Li2Fe2SeO6 (C2/m)

The starting structure is that of Li2Cu2TeO6 (C2/m), with Cu replaced by Fe, and Te replaced by Se.

VASP relaxed the atoms and the lattice in PBE+U, with PBE PAW potentials (Li_sv, O, Fe_pv, Se), a 520 eV cutoff, Gaussian smearing of 0.05 eV, U = 5.3 eV on Fe d and 5×5×2 k-points along the computed cell's own vectors. r2SCAN was run once at that geometry, with no U, from the same starting spins. The spins are collinear and spin–orbit coupling is left out, so no moment has an orbital part. An atom's moment is the part within a sphere round it, so the atoms' moments needn't add up to the cell's. In a test, such moments on V to Ni lay typically 0.2 to 0.4 μB from measured ordered moments. In a test, a search of spin orders like the one below ended with antiparallel spins for three in four known antiferromagnets, and with parallel ones for seven in eight ferromagnets.

Computing times, on virtual CPUs of a shared server
Method | k-points | Work | Runs | Total CPU time
PBE+U (VASP) | 5×5×2 | 1 cell of 22 atoms, relaxed | 15 | 2.3 h
r2SCAN (VASP) | 5×5×2 | 1 cell of 22 atoms, fixed geometry | 1 | 40 min
A total includes any relaxation, mostly from another method's geometry, and further runs for band edges, spin states, other properties or references, whose cells and meshes can differ.

A machine-learned potential finds that the relaxed structure, once disturbed, distorts and gains about 13 meV per atom or more. The PBE+U formation energy is against the pure elements, each relaxed by the same method but with no U on Fe. It includes the fitted corrections of Wang et al. (2021) that the Materials Project uses: −0.687 eV for each O and −2.256 eV for each Fe. In a test on known compounds, such values lay typically 0.05 eV per atom from measured enthalpies, and over 0.18 in one case of ten. It doesn't show whether the crystal is stable against other compounds.

Net spin moment of the 22-atom cell: PBE+U gives 0.00 μB, r2SCAN gives 0.00 μB
Formation energy: PBE+U gives −1.635 eV/atom
Volume: PBE+U gives 10.77 Å³ per atom

In PBE+U the state given has antiparallel spins that cancel, and a gap at the computed k-points. Its spins started with sizes of 5 μB on Fe. The cell was doubled to hold this order. The crystal was first relaxed from a start with parallel spins, and two other patterns of signs were then tried at that geometry. The lower lay 15 meV per atom of Fe below the first state, so it was relaxed in its turn and is the one given. The first had parallel spins, with a net moment of 20.00 μB for this cell. An order that wasn't tried may lie lower. The relaxation kept the symmetry of the atoms and their starting spins. Any distortions of under 0.02 Å were then averaged out.

The crystal is monoclinic (C2/m). Its 22-atom cell in JSON:
{"lattice_angstrom": [[2.6281, -4.5473, 0.1488], [2.6281, 4.5473, 0.1488], [1.3315, 0.0, 9.991]], "species": ["Li", "Li", "Li", "Li", "O", "O", "O", "O", "O", "O", "O", "O", "O", "O", "O", "O", "Fe", "Fe", "Fe", "Fe", "Se", "Se"], "fractional": [[0.5801, 0.9199, 0.25], [0.9199, 0.5801, 0.25], [0.0801, 0.4199, 0.75], [0.4199, 0.0801, 0.75], [0.8649, 0.8649, 0.3916], [0.6351, 0.6351, 0.1084], [0.207, 0.5524, 0.3906], [0.5524, 0.207, 0.3906], [0.293, 0.9476, 0.1094], [0.9476, 0.293, 0.1094], [0.3649, 0.3649, 0.8916], [0.1351, 0.1351, 0.6084], [0.707, 0.0524, 0.8906], [0.0524, 0.707, 0.8906], [0.793, 0.4476, 0.6094], [0.4476, 0.793, 0.6094], [0.3358, 0.6642, 0.0], [0.6642, 0.3358, 0.0], [0.8358, 0.1642, 0.5], [0.1642, 0.8358, 0.5], [0.0, 0.0, 0.0], [0.5, 0.5, 0.5]]}

Spin moments in μB, in the same order of atoms:
PBE+U: 0.00 0.00 0.00 0.00 0.00 0.00 0.01 −0.01 0.01 −0.01 0.00 0.00 −0.01 0.01 −0.01 0.01 4.25 −4.25 −4.25 4.25 0.00 0.00
r2SCAN: 0.00 0.00 0.00 0.00 0.00 0.00 0.01 −0.01 0.01 −0.01 0.00 0.00 −0.01 0.01 −0.01 0.01 4.05 −4.05 −4.05 4.05 0.00 0.00